Relaxed structures: YSc4In2N7

Biaxial strain was applied to YSc4In2N7 in the (11-20) plane. Positive strain is tensile. The atoms and the rest of the lattice relaxed, so that the only stress is the imposed one.

YSc4In2N7 (R3m), -1% biaxial strain in the (11-20) plane, relaxed in PBEsol (VASP):
{"group": "Cm", "cell": {"a": 5.584, "b": 3.275, "c": 18.238, "beta": 95.86}, "sites": [["In", "2a", 0.1434, 0, 0.4298], ["In", "2a", 0.2826, 0, 0.8517], ["N", "2a", 0.0009, 0.5, 0.5036], ["N", "2a", 0.074, 0, 0.2183], ["N", "2a", 0.1403, 0.5, 0.9249], ["N", "2a", 0.213, 0, 0.6402], ["N", "2a", 0.286, 0.5, 0.355], ["N", "2a", 0.3612, 0, 0.079], ["N", "2a", 0.425, 0.5, 0.7769], ["Sc", "2a", 0.0689, 0.5, 0.7107], ["Sc", "2a", 0.2174, 0.5, 0.1494], ["Sc", "2a", 0.3571, 0.5, 0.5708], ["Sc", "2a", 0.4296, 0, 0.2888], ["Y", "2a", 0.0006, 0, 0.0008]]}

YSc4In2N7 (R3m), -2% biaxial strain in the (11-20) plane, relaxed in PBEsol (VASP):
{"group": "Cm", "cell": {"a": 5.527, "b": 3.295, "c": 18.053, "beta": 95.86}, "sites": [["In", "2a", 0.1437, 0, 0.4298], ["In", "2a", 0.2814, 0, 0.8516], ["N", "2a", 0.0006, 0.5, 0.5036], ["N", "2a", 0.0752, 0, 0.2184], ["N", "2a", 0.1388, 0.5, 0.9248], ["N", "2a", 0.2126, 0, 0.6402], ["N", "2a", 0.287, 0.5, 0.355], ["N", "2a", 0.3626, 0, 0.0791], ["N", "2a", 0.4245, 0.5, 0.7768], ["Sc", "2a", 0.0678, 0.5, 0.7107], ["Sc", "2a", 0.2182, 0.5, 0.1495], ["Sc", "2a", 0.3571, 0.5, 0.5708], ["Sc", "2a", 0.4299, 0, 0.2889], ["Y", "2a", 0.0007, 0, 0.0008]]}

YSc4In2N7 (R3m), -3% biaxial strain in the (11-20) plane, relaxed in PBEsol (VASP):
{"group": "Cm", "cell": {"a": 5.471, "b": 3.317, "c": 17.869, "beta": 95.86}, "sites": [["In", "2a", 0.1439, 0, 0.4298], ["In", "2a", 0.2801, 0, 0.8515], ["N", "2a", 0.0003, 0.5, 0.5036], ["N", "2a", 0.0764, 0, 0.2185], ["N", "2a", 0.1372, 0.5, 0.9247], ["N", "2a", 0.2122, 0, 0.6401], ["N", "2a", 0.288, 0.5, 0.3551], ["N", "2a", 0.3639, 0, 0.0792], ["N", "2a", 0.424, 0.5, 0.7766], ["Sc", "2a", 0.0668, 0.5, 0.7107], ["Sc", "2a", 0.2191, 0.5, 0.1497], ["Sc", "2a", 0.3571, 0.5, 0.5707], ["Sc", "2a", 0.4302, 0, 0.289], ["Y", "2a", 0.0007, 0, 0.0008]]}

YSc4In2N7 (R3m), -3% biaxial strain in the (11-20) plane, other dimensions held, relaxed in PBEsol (VASP):
{"group": "Cm", "cell": {"a": 5.471, "b": 3.256, "c": 17.869, "beta": 95.86}, "sites": [["In", "2a", 0.1437, 0, 0.4298], ["In", "2a", 0.2816, 0, 0.8514], ["N", "2a", 0.0007, 0.5, 0.5036], ["N", "2a", 0.075, 0, 0.2186], ["N", "2a", 0.1389, 0.5, 0.9246], ["N", "2a", 0.2126, 0, 0.6401], ["N", "2a", 0.2868, 0.5, 0.3551], ["N", "2a", 0.3624, 0, 0.0794], ["N", "2a", 0.4246, 0.5, 0.7766], ["Sc", "2a", 0.068, 0.5, 0.7105], ["Sc", "2a", 0.2181, 0.5, 0.1497], ["Sc", "2a", 0.357, 0.5, 0.5707], ["Sc", "2a", 0.43, 0, 0.289], ["Y", "2a", 0.0006, 0, 0.0008]]}
